Relaxed structures: KVSO6

Shear strain was applied to KVSO6 between [100] and [010]. The strain is the decrease of the right angle between them, in hundredths of a radian. Indices refer to the conventional cell of the ordered crystal (P212121). Only the atoms relaxed in the strained cells.

KVSO6 (P212121), +1.8% shear strain between [100] and [010], relaxed in LDA (Quantum ESPRESSO):
{"group": "P2_1", "cell": {"a": 5.324, "b": 10.971, "c": 7.941, "beta": 91.03}, "sites": [["K", "2a", 0.2189, 0.3643, 0.307], ["K", "2a", 0.2848, 0.1348, 0.8092], ["O", "2a", 0.0325, 0.799, 0.3684], ["O", "2a", 0.0501, 0.7125, 0.955], ["O", "2a", 0.0866, 0.0072, 0.1997], ["O", "2a", 0.1169, 0.6855, 0.6215], ["O", "2a", 0.2245, 0.0049, 0.5181], ["O", "2a", 0.2419, 0.8997, 0.854], ["O", "2a", 0.2446, 0.6006, 0.3517], ["O", "2a", 0.2898, 0.4953, 0.0167], ["O", "2a", 0.3799, 0.8146, 0.1244], ["O", "2a", 0.411, 0.4929, 0.6983], ["O", "2a", 0.4478, 0.7852, 0.4575], ["O", "2a", 0.4642, 0.7035, 0.8714], ["S", "2a", 0.2112, 0.7084, 0.4532], ["S", "2a", 0.2828, 0.7917, 0.9547], ["V", "2a", 0.2214, 0.5639, 0.845], ["V", "2a", 0.283, 0.936, 0.3467]]}

KVSO6 (P212121), +3.6% shear strain between [100] and [010], relaxed in LDA (Quantum ESPRESSO):
{"group": "P2_1", "cell": {"a": 5.325, "b": 10.971, "c": 7.942, "beta": 92.06}, "sites": [["K", "2a", 0.2218, 0.364, 0.3055], ["K", "2a", 0.2854, 0.1343, 0.8102], ["O", "2a", 0.0311, 0.8007, 0.3669], ["O", "2a", 0.0488, 0.7118, 0.9534], ["O", "2a", 0.0871, 0.0076, 0.2008], ["O", "2a", 0.1147, 0.6858, 0.62], ["O", "2a", 0.234, 0.0049, 0.519], ["O", "2a", 0.236, 0.6008, 0.3505], ["O", "2a", 0.237, 0.8999, 0.8549], ["O", "2a", 0.2945, 0.4954, 0.0161], ["O", "2a", 0.3789, 0.8144, 0.1259], ["O", "2a", 0.4082, 0.4925, 0.6977], ["O", "2a", 0.447, 0.7836, 0.4586], ["O", "2a", 0.4624, 0.7044, 0.8728], ["S", "2a", 0.2076, 0.7086, 0.4524], ["S", "2a", 0.2804, 0.7917, 0.9553], ["V", "2a", 0.2221, 0.5639, 0.844], ["V", "2a", 0.2865, 0.9358, 0.3475]]}

KVSO6 (P212121), +5.4% shear strain between [100] and [010], relaxed in LDA (Quantum ESPRESSO):
{"group": "P2_1", "cell": {"a": 5.326, "b": 10.971, "c": 7.944, "beta": 93.09}, "sites": [["K", "2a", 0.2251, 0.3638, 0.304], ["K", "2a", 0.2855, 0.1338, 0.8113], ["O", "2a", 0.03, 0.8024, 0.3653], ["O", "2a", 0.0476, 0.7114, 0.9518], ["O", "2a", 0.0882, 0.0082, 0.2021], ["O", "2a", 0.1125, 0.6863, 0.6185], ["O", "2a", 0.2267, 0.6009, 0.3493], ["O", "2a", 0.2329, 0.9001, 0.8557], ["O", "2a", 0.2446, 0.0045, 0.5202], ["O", "2a", 0.2982, 0.4956, 0.0155], ["O", "2a", 0.3782, 0.8142, 0.1273], ["O", "2a", 0.4049, 0.4921, 0.6971], ["O", "2a", 0.4464, 0.7817, 0.4595], ["O", "2a", 0.4606, 0.705, 0.8743], ["S", "2a", 0.204, 0.7087, 0.4515], ["S", "2a", 0.2783, 0.7918, 0.9557], ["V", "2a", 0.2223, 0.5639, 0.843], ["V", "2a", 0.2906, 0.9355, 0.3483]]}
